RbAgMnO3 (Pna21)

The starting structure is that of KNaGeO3 (Pna21), with Ge replaced by Mn, Na replaced by Ag, and K replaced by Rb.

Method
VASP relaxed the atoms and the lattice in PBE+U, with PBE PAW potentials (O, Mn_pv, Rb_sv, Ag), a 520 eV cutoff, Gaussian smearing of 0.05 eV, U = 3.9 eV on Mn d and 3×2×4 k-points along the computed cell's own vectors. r2SCAN was run once at that geometry, with no U, from the same starting spins. The spins are collinear and spin–orbit coupling is left out, so no moment has an orbital part. An atom's moment is the part within a sphere round it, so the atoms' moments needn't add up to the cell's. In a test, such moments on V to Ni lay typically 0.2 to 0.4 μB from measured ordered moments. In a test, a search of spin orders like the one below ended with antiparallel spins for three in four known antiferromagnets, and with parallel ones for seven in eight ferromagnets.

Computing times, on virtual CPUs of a shared Intel Xeon server
Method | k-points | Work | Runs | Total CPU time
PBE+U (VASP) | 3×2×4 | 1 cell of 24 atoms, relaxed | 10 | 3.9 h
r2SCAN (VASP) | 3×2×4 | 1 cell of 24 atoms, fixed geometry | 1 | 56 min
A total includes any relaxation, mostly from another method's geometry, and further runs for band edges, spin states, other properties or references, whose cells and meshes can differ.

The PBE+U formation energy is against the pure elements, each relaxed by the same method but with no U on Mn. It includes the fitted corrections of Wang et al. (2021) that the Materials Project uses: −0.687 eV for each O and −1.668 eV for each Mn. In a test on known compounds, such values lay typically 0.05 eV per atom from measured enthalpies, and over 0.18 in one case of ten. It doesn't show whether the crystal is stable against other compounds.

Structure
The crystal is orthorhombic (Pna21). Its 24-atom cell in JSON:
{"lattice_angstrom": [[7.0244, 0.0, 0.0], [0.0, 10.7544, 0.0], [0.0, 0.0, 5.3937]], "species": ["O", "O", "O", "O", "O", "O", "O", "O", "O", "O", "O", "O", "Mn", "Mn", "Mn", "Mn", "Rb", "Rb", "Rb", "Rb", "Ag", "Ag", "Ag", "Ag"], "fractional": [[0.9144, 0.0306, 0.166], [0.1578, 0.5156, 0.5847], [0.8858, 0.2159, 0.5757], [0.5856, 0.5306, 0.666], [0.4144, 0.4694, 0.166], [0.6142, 0.7159, 0.0757], [0.0856, 0.9694, 0.666], [0.3422, 0.0156, 0.0847], [0.6578, 0.9844, 0.5847], [0.3858, 0.2841, 0.5757], [0.8422, 0.4844, 0.0847], [0.1142, 0.7841, 0.0757], [0.3749, 0.4413, 0.4991], [0.6251, 0.5587, 0.9991], [0.1251, 0.9413, 0.9991], [0.8749, 0.0587, 0.4991], [0.8779, 0.7297, 0.4981], [0.3779, 0.7703, 0.4981], [0.6221, 0.2297, 0.9981], [0.1221, 0.2703, 0.9981], [0.8623, 0.4158, 0.4911], [0.6377, 0.9158, 0.9911], [0.3623, 0.0842, 0.4911], [0.1377, 0.5842, 0.9911]]}

Spin moments in μB, in the same order of atoms:
PBE+U: −0.06 −0.12 −0.10 −0.06 −0.06 −0.10 −0.06 −0.12 −0.12 −0.10 −0.12 −0.10 3.23 3.23 3.23 3.23 0.00 0.00 0.00 0.00 −0.05 −0.05 −0.05 −0.05
r2SCAN: 0.00 −0.03 0.00 0.00 0.00 0.00 0.00 −0.03 −0.03 0.00 −0.03 0.00 2.91 2.91 2.91 2.91 0.00 0.00 0.00 0.00 −0.01 −0.01 −0.01 −0.01

Results
Property | Method and value
Net spin moment of the 24-atom cell | PBE+U gives 12.00 μB, r2SCAN gives 12.00 μB
Formation energy | PBE+U gives −1.310 eV/atom
Volume | PBE+U gives 16.98 Å³ per atom

In PBE+U the state given has parallel spins, and a gap at the computed k-points. Its spins started with sizes of 5 μB on Mn. The crystal was first relaxed from a start with parallel spins, and two other patterns of signs were then tried at that geometry. The first state is the one given. The nearest other had antiparallel spins that cancel, and lay 13 meV per atom of Mn above it. An order that wasn't tried may lie lower. The relaxation kept the symmetry of the atoms and their starting spins. Any distortions of under 0.02 Å were then averaged out.